Relaxed structures: AlB5N3P3

One point defect at a time was put into AlB5N3P3: B vacancy (site 5 of 5); N vacancy (site 2 of 3); N-on-P antisite (site 2 of 3). The perfect cell has 36 atoms. Its lattice was held, and the atoms relaxed.

A neutral B vacancy (site 5 of 5) in AlB5N3P3 (Cm), 36-atom cell, relaxed in PBE+D3(BJ) (VASP):
35
Lattice="-1.8524 4.3919 -6.128 -1.8524 -4.3919 -6.128 -7.7158 4.3919 0.6859" pbc="T T T"
Al -7.417 2.899 -9.181
B -4.082 1.571 -8.919
N -8.369 4.356 -8.768
N -8.273 1.408 -8.661
B -9.728 4.331 -8.524
P -5.102 -0.039 -8.422
P -5.162 3.186 -8.444
N -10.419 5.84 -8.377
N -10.393 2.818 -8.319
N -3.15 2.754 -6.455
B -4.65 2.938 -6.503
B -4.7 0.058 -6.422
B -2.541 1.433 -6.272
N -3.244 -2.433 -6.193
B -2.57 -1.215 -6.179
N -3.209 0.139 -6.207
B -7.524 1.493 -5.75
B -7.275 4.45 -5.659
P -5.633 1.52 -5.587
B -7.46 7.424 -5.596
P -5.595 -1.392 -5.492
P -8.371 3.045 -5.48
P -5.397 4.434 -5.459
P -8.344 5.876 -5.518
P -8.567 0.061 -5.313
Al -5.556 1.399 -3.137
Al -5.501 4.34 -3.009
B -2.204 2.733 -2.746
N -6.445 2.869 -2.648
P -3.316 1.186 -2.281
B -7.777 2.85 -2.265
B -7.752 5.759 -2.141
N -8.328 4.283 -1.658
B -0.533 -0.488 -0.944
B -2.726 1.557 -0.27

A neutral N vacancy (site 2 of 3) in AlB5N3P3 (Cm), 36-atom cell, spin-polarized, relaxed in PBE+D3(BJ) (VASP):
35
Lattice="-1.8524 4.3919 -6.128 -1.8524 -4.3919 -6.128 -7.7158 4.3919 0.6859" pbc="T T T"
N -2.819 -1.486 -9.25
N -2.819 1.486 -9.25
Al -7.512 3.083 -9.005
B -9.993 4.392 -9.017
B -4.165 -1.465 -8.816
N -8.422 1.513 -8.79
B -4.165 1.465 -8.816
P -5.186 0 -8.281
P -5.168 2.928 -8.249
B -2.426 -1.468 -6.282
B -2.426 1.468 -6.282
B -4.577 2.926 -6.263
N -3.043 -2.941 -6.169
B -4.566 0 -6.247
N -3.037 0 -6.221
N -3.043 2.941 -6.169
B -2.434 4.392 -6.078
B -7.285 4.392 -5.951
P -8.272 2.879 -5.938
P -8.272 5.905 -5.938
B -7.283 1.437 -5.541
P -5.457 4.392 -5.462
B -7.283 7.347 -5.541
P -5.407 -1.457 -5.367
P -5.407 1.457 -5.367
P -8.256 0 -4.871
N -0.953 0 -3.125
Al -5.613 4.392 -3.027
Al -5.66 1.309 -2.877
B -2.3 0 -2.696
N -6.569 2.879 -2.662
B -7.961 2.933 -2.549
B -7.961 5.85 -2.549
P -3.316 1.464 -2.121
B -2.724 1.466 -0.135

A neutral N-on-P antisite (site 2 of 3) in AlB5N3P3 (Cm), 36-atom cell, relaxed in PBE+D3(BJ) (VASP):
36
Lattice="-1.8524 4.3919 -6.128 -1.8524 -4.3919 -6.128 -7.7158 4.3919 0.6859" pbc="T T T"
Al -7.381 2.934 -9.118
N -8.342 1.435 -8.902
B -4.098 -1.483 -8.844
B -4.098 1.483 -8.844
N -8.331 4.392 -8.678
B -9.726 4.392 -8.619
P -5.167 0 -8.48
N -10.438 2.899 -8.462
N -10.438 5.885 -8.462
P -5.129 2.941 -8.285
B -4.656 0 -6.329
B -2.511 -1.45 -6.215
N -3.135 0 -6.216
B -2.511 1.45 -6.215
B -4.752 3.087 -6.179
B -4.752 5.697 -6.179
N -3.19 -2.972 -6.101
N -3.19 2.972 -6.101
B -2.548 4.392 -6.093
P -8.28 2.966 -5.699
B -7.079 4.392 -5.727
P -8.28 5.818 -5.699
B -7.381 1.437 -5.577
N -5.513 4.392 -5.642
B -7.381 7.347 -5.577
P -5.508 -1.48 -5.445
P -5.508 1.48 -5.445
P -8.388 0 -5.217
Al -5.576 4.392 -3.358
Al -5.528 1.458 -2.99
N -6.49 2.957 -2.774
B -2.24 0 -2.699
B -7.864 2.953 -2.505
B -7.864 5.831 -2.505
N -8.588 4.392 -2.368
P -3.276 1.451 -2.157
